Crystal record: Co3Au3Sn2 (Pmm2)

This crystal was built from Co3Cu3Sn2 (Pmm2; itself made from Cu3Sn by substitution) by replacing Cu by Au.

Method
Structure relaxed by PBEsol in the program VASP. Relaxed separately: the machine-learned potential PET-OMat-S.

Computing times, on virtual CPUs of a shared server
Method | k-points | One run
PBEsol (VASP) | 8×7×8 | 3.1 min on 8 CPUs
PET-OMat-S | n/a | under 1 s on 1 CPU
One run is the wall time to compute the 8-atom cell from scratch, at fixed geometry with those k-points, plus any analysis of its bands, orbitals and charges, which differs between methods.

A machine-learned potential finds that this structure, once disturbed, distorts and gains at least 37 meV per atom. The density of states is a broadened average over interpolated bands, and can be 20% or more from the value at the Fermi level itself. The spins were started parallel, and another order may lie lower.

Structure
data_Co3Au3Sn2
_symmetry_space_group_name_H-M 'Pmm2'
_symmetry_Int_Tables_number 25
_cell_length_a 4.415
_cell_length_b 5.761
_cell_length_c 4.935
_cell_angle_alpha 90
_cell_angle_beta 90
_cell_angle_gamma 90
loop_
_atom_site_label
_atom_site_fract_x
_atom_site_fract_y
_atom_site_fract_z
Co1 0.5 0 0.3231
Co2 0 0.2098 0.1701
Au1 0.5 0.2415 0.8538
Au2 0 0.5 0.6681
Sn1 0.5 0.5 0.3185
Sn2 0 0 0.6423

Stability
At 0 K, PET-OMat-S finds a vibration that is very soft or unstable. In PBEsol it is unstable against its elements.

Properties
Property | PBEsol | PET-OMat-S
Formation energy (eV/atom) | 0.153 | 0.173
Spin moment per atom (μB) | 0.51 | n/a
Volume per atom (Å³) | 15.69 | 16.58
Density of states at E_F (states/eV per atom) | 1.13 | n/a

It has no band gap in PBEsol, and the states at the Fermi level are mainly Co d.